Hexagonal Zr3Pt2PdZn3 from first principles

The starting structure is a calculated one from the Open Quantum Materials Database.

Structure relaxed by r2SCAN in our DFT code. Also run on that structure: the hybrid HSE06 (our DFT code). Relaxed separately: PBEsol (our DFT code) and the machine-learned potential PET-OMAD-S.

Computing times, on virtual CPUs of a shared AMD EPYC server
Method | k-points | One run
r2SCAN (our DFT code) | 5×5×9 | 57 s on 1 CPU
r2SCAN (VASP) | 5×5×9 | not given
PBEsol (our DFT code) | 5×5×9 | 36 s on 1 CPU
OFR2 (VASP) | 5×5×9 | not given
r2SCAN+SOC (our DFT code) | 5×5×9 | 2.2 min on 1 CPU
HSE06 (our DFT code) | 5×5×9 | 82 s on 6 CPUs
HISS (our DFT code) | 5×5×9 | 81 s on 6 CPUs
PET-OMAD-S | n/a | under 1 s on 1 CPU
One run is the wall time to compute the 9-atom cell from scratch, at fixed geometry with those k-points, plus any analysis of its bands, orbitals and charges, which differs between methods.

HSE06 tends to make a metal's bands too wide and its moments too large, so a GGA is often nearer to measurement. The density of states is a broadened average over interpolated bands, and can be 20% or more from the value at the Fermi level itself.

Formation energy (eV/atom): r2SCAN gives −0.828, PBEsol gives −0.770, PET-OMAD-S gives −0.787
Volume per atom (Å³): r2SCAN gives 17.33, PBEsol gives 16.94, PET-OMAD-S gives 16.89
Bulk modulus (GPa): PBEsol gives 153, PET-OMAD-S gives 144
Density of states at E_F (states/eV per atom): r2SCAN gives 0.60, HSE06 gives 0.52, PBEsol gives 0.63
Shear modulus (GPa): PBEsol gives 42, PET-OMAD-S gives 56
Debye temperature from elasticity (K): PBEsol gives 261, PET-OMAD-S gives 299
Highest phonon at Γ (cm⁻¹): PBEsol gives 211, PET-OMAD-S gives 218

It has no band gap in r2SCAN. It has none in HSE06 or HISS either.

At 0 K, PBEsol finds an imaginary vibration in a supercell of 144 atoms, which may only come from too few k-points.

The crystal is hexagonal (P-62m). Its primitive cell in POSCAR format:
Zr3Pt2PdZn3
1.0
7.1787 0 0
-3.5893 6.2169 0
0 0 3.4954
Zn Zr Pd Pt
3 3 1 2
Direct
0 0.2639 0.5
0.2639 0 0.5
0.7361 0.7361 0.5
0 0.5982 0
0.5982 0 0
0.4018 0.4018 0
0 0 0
0.6667 0.3333 0.5
0.3333 0.6667 0.5